Monoclinic Nb3Zr2N5 from first principles

Nb3Zr2N5 was derived from Hf3Zr2N5 (C2/m; itself made from HfN by substitution) by replacing Hf by Nb.

The geometry is from PBE (VASP, 520 eV cutoff) under symmetry constraints. Values from the machine-learned potential SevenNet-0 follow a separate relaxation.

Computing times, on virtual CPUs of a shared server
Method | k-points | One run
PBE (VASP) | 11×11×11 | 3.1 min on 12 CPUs
SevenNet-0 | n/a | under 1 s on 1 CPU
One run is the wall time to compute the 10-atom cell from scratch, at fixed geometry with those k-points, plus any analysis of its bands, orbitals and charges, which differs between methods.

A machine-learned potential finds that this structure, once disturbed, distorts and gains at least 11 meV per atom. The density of states is a broadened average over interpolated bands, and can be 20% or more from the value at the Fermi level itself.

data_Nb3Zr2N5
_symmetry_space_group_name_H-M 'C2/m'
_symmetry_Int_Tables_number 12
_cell_length_a 10.598
_cell_length_b 3.158
_cell_length_c 7.771
_cell_angle_alpha 90
_cell_angle_beta 119.52
_cell_angle_gamma 90
loop_
_atom_site_label
_atom_site_fract_x
_atom_site_fract_y
_atom_site_fract_z
N1 0.2009 0 0.3021
N2 0 0 0.5
N3 0.3996 0 0.0985
Zr1 0.1974 0 0.7934
Nb1 0 0 0
Nb2 0.6003 0 0.3907

At 0 K, SevenNet-0 finds it unstable, with imaginary vibration in a supercell of 80 atoms (down to 99i cm⁻¹).

Method | Formation energy (eV/atom) | Volume per atom (Å³) | Bulk modulus (GPa) | Density of states within 0.4 eV of E_F (states/eV per atom)
PBE | −1.315 | 11.32 | n/a | 0.40
SevenNet-0 | −1.262 | 11.58 | 276 | n/a

It has no band gap in PBE, and the states at the Fermi level are mainly Nb d.